Relaxed structures: CaMnRuSi2

In CaMnRuSi2, one Si atom in 10 was replaced by Al, Ga or Ge. All runs used one cell of 25 atoms, in which the atoms and the lattice relaxed.

CaMnRuSi2 (I-4m2), spin-polarized, relaxed in PBEsol:
{"group": "I-4m2", "cell": {"a": 3.973, "c": 10.232}, "sites": [["Ca", "2a", 0, 0, 0], ["Mn", "2c", 0, 0.5, 0.25], ["Ru", "2d", 0, 0.5, 0.75], ["Si", "4e", 0, 0, 0.3763]]}

Al substituting for Si in CaMnRuSi2 (I-4m2), 1 in 10, spin-polarized, relaxed in r2SCAN:
25
Lattice="-2.0064 6.0185 -5.257 6.0202 2.0065 5.257 2.0064 -6.0185 -5.257" pbc="T T T"
Mn 1.974 -0.001 -7.925
Ru 0 2.006 -7.89
Si 0.009 0.001 -6.539
Ca 1.995 -2.019 -5.252
Ca 1.992 2.018 -5.248
Si 4.006 -4.001 -3.982
Si 0.01 0.01 -3.978
Si -0.01 4.003 -3.978
Si 4.021 4.001 -3.982
Si 4.013 0 -3.917
Ru 2.009 3.972 -2.671
Mn 4.006 -2.017 -2.612
Ru 1.998 0.007 -2.609
Ru 6.029 -0.007 -2.609
Mn 0 2.006 -2.628
Mn 4.021 2.018 -2.612
Si 1.998 -2.007 -1.282
Si 6.022 -2.016 -1.282
Si 2.005 2.016 -1.282
Al 2.007 6.019 -1.258
Ca 0.012 0.013 0.005
Ca 4.013 0 0.009
Ca 4.028 4 0.009
Mn 6.053 0.002 2.589
Ru 4.011 2.047 2.586

Al substituting for Si in CaMnRuSi2 (I-4m2), 1 in 10, spin-polarized, relaxed in PBEsol:
25
Lattice="-1.9894 5.9662 -5.1616 5.9679 1.9887 5.1616 1.9894 -5.9662 -5.1616" pbc="T T T"
Mn 1.956 -0.001 -7.785
Ru 0 1.989 -7.747
Si 0.009 0.002 -6.435
Ca 1.976 -2.001 -5.156
Ca 1.976 2.001 -5.154
Si 3.971 -3.967 -3.897
Si 0.009 0.01 -3.894
Si -0.009 3.967 -3.894
Si 3.986 3.966 -3.897
Si 3.979 0 -3.823
Mn 3.972 -2.002 -2.563
Ru 1.978 0.005 -2.56
Ru 5.979 -0.005 -2.56
Mn 0 1.989 -2.583
Mn 3.985 2.002 -2.563
Ru 1.991 3.94 -2.624
Si 1.98 -1.991 -1.274
Si 5.971 -2 -1.273
Si 1.987 2 -1.273
Al 1.989 5.966 -1.241
Ca 0.013 0.012 0.006
Ca 3.979 0 0.006
Ca 3.992 3.965 0.008
Mn 6.002 0.001 2.538
Ru 3.977 2.026 2.537

Ga substituting for Si in CaMnRuSi2 (I-4m2), 1 in 10, spin-polarized, relaxed in r2SCAN:
25
Lattice="-1.9988 6.0223 -5.2584 5.9973 2.0077 5.2584 1.9988 -6.0223 -5.2584" pbc="T T T"
Mn 1.995 0 -7.917
Ru 0 2.007 -7.891
Si 0.008 0.003 -6.547
Ca 2.001 -6.021 -5.255
Ca 1.997 -2.009 -5.255
Ca 1.996 2.009 -5.256
Si 3.991 -4.005 -3.989
Si 0.004 0.009 -3.988
Si -0.004 4.006 -3.988
Si 4.005 4.006 -3.989
Si 3.998 0 -3.902
Ru 2.002 3.975 -2.671
Mn 3.996 -2.023 -2.617
Ru 1.981 0.005 -2.611
Ru 6.015 -0.004 -2.611
Mn 0 2.007 -2.639
Mn 4 2.023 -2.617
Si 1.991 -2.01 -1.288
Si 6.004 -2.014 -1.284
Si 1.993 2.014 -1.284
Ga 1.999 6.022 -1.2
Ca 3.998 0 -0.011
Ca 4.002 4.013 0.003
Mn 6.001 0 2.6
Ru 3.996 2.047 2.587

Ga substituting for Si in CaMnRuSi2 (I-4m2), 1 in 10, spin-polarized, relaxed in PBEsol:
25
Lattice="-1.9832 5.9635 -5.1631 5.9495 1.9879 5.1631 1.9832 -5.9635 -5.1631" pbc="T T T"
Mn 1.98 0 -7.776
Ru 0 1.988 -7.751
Si 0.01 0.005 -6.444
Ca 1.978 -1.991 -5.159
Ca 1.98 1.992 -5.16
Si 3.96 -3.967 -3.904
Si 0.004 0.009 -3.904
Si -0.004 3.967 -3.904
Si 3.973 3.967 -3.904
Si 3.966 0 -3.811
Mn 3.964 -2.006 -2.567
Ru 1.964 0.003 -2.563
Ru 5.968 -0.003 -2.563
Mn 0 1.988 -2.593
Mn 3.968 2.006 -2.567
Ru 1.985 3.949 -2.622
Si 1.974 -1.993 -1.28
Si 5.957 -1.998 -1.278
Si 1.976 1.998 -1.278
Ga 1.983 5.964 -1.177
Ca 0.005 0.003 0.004
Ca 3.966 0 -0.013
Ca 3.97 3.972 0.003
Ru 3.965 2.015 2.541
Mn 5.953 0 2.55

Ge substituting for Si in CaMnRuSi2 (I-4m2), 1 in 10, spin-polarized, relaxed in r2SCAN:
25
Lattice="-2.0012 6.0268 -5.2351 6.0035 2.0089 5.2351 2.0012 -6.0268 -5.2351" pbc="T T T"
Mn 1.996 0.001 -7.873
Ru 0 2.009 -7.855
Si 0.001 0.004 -6.518
Ca 2.002 -6.025 -5.231
Ca 2 -2.011 -5.231
Ca 1.999 2.009 -5.232
Si 4 -4.014 -3.967
Si 0.002 4.015 -3.966
Si 4.005 4.014 -3.967
Si 4.002 0 -3.884
Mn 4.004 -2.024 -2.611
Ru 1.986 -0.003 -2.608
Ru 6.019 0.003 -2.608
Mn 0 2.009 -2.627
Mn 4.001 2.024 -2.611
Ru 2.003 3.988 -2.643
Si 2 -2.013 -1.283
Si 6.009 -2.006 -1.283
Si 1.996 2.006 -1.283
Ge 2.001 6.027 -1.223
Ca 4.002 0 -0.014
Ca 4.004 4.017 0.003
Si 6.002 2.012 1.269
Mn 6.009 -0.001 2.597
Ru 4.001 2.039 2.592

Ge substituting for Si in CaMnRuSi2 (I-4m2), 1 in 10, spin-polarized, relaxed in PBEsol:
25
Lattice="-1.9859 5.9742 -5.1386 5.9576 1.9914 5.1386 1.9859 -5.9742 -5.1386" pbc="T T T"
Mn 1.981 0.001 -7.727
Ru 0 1.991 -7.712
Si 0.002 0.005 -6.414
Ca 1.988 -5.971 -5.134
Ca 1.984 -1.995 -5.134
Ca 1.983 1.993 -5.135
Si 3.969 -3.981 -3.88
Si 0.002 3.981 -3.879
Si 3.974 3.981 -3.88
Si 3.972 0 -3.796
Mn 3.973 -2.008 -2.563
Ru 1.969 -0.003 -2.56
Ru 5.975 0.003 -2.56
Mn 0 1.991 -2.58
Mn 3.97 2.008 -2.563
Ru 1.988 3.959 -2.593
Si 1.984 -1.996 -1.275
Si 5.963 -1.99 -1.275
Si 1.981 1.99 -1.275
Ge 1.986 5.974 -1.209
Ca 3.972 0 -0.015
Ca 3.974 3.981 0.003
Si 5.956 1.994 1.259
Ru 3.97 2.015 2.546
Mn 5.963 -0.001 2.55
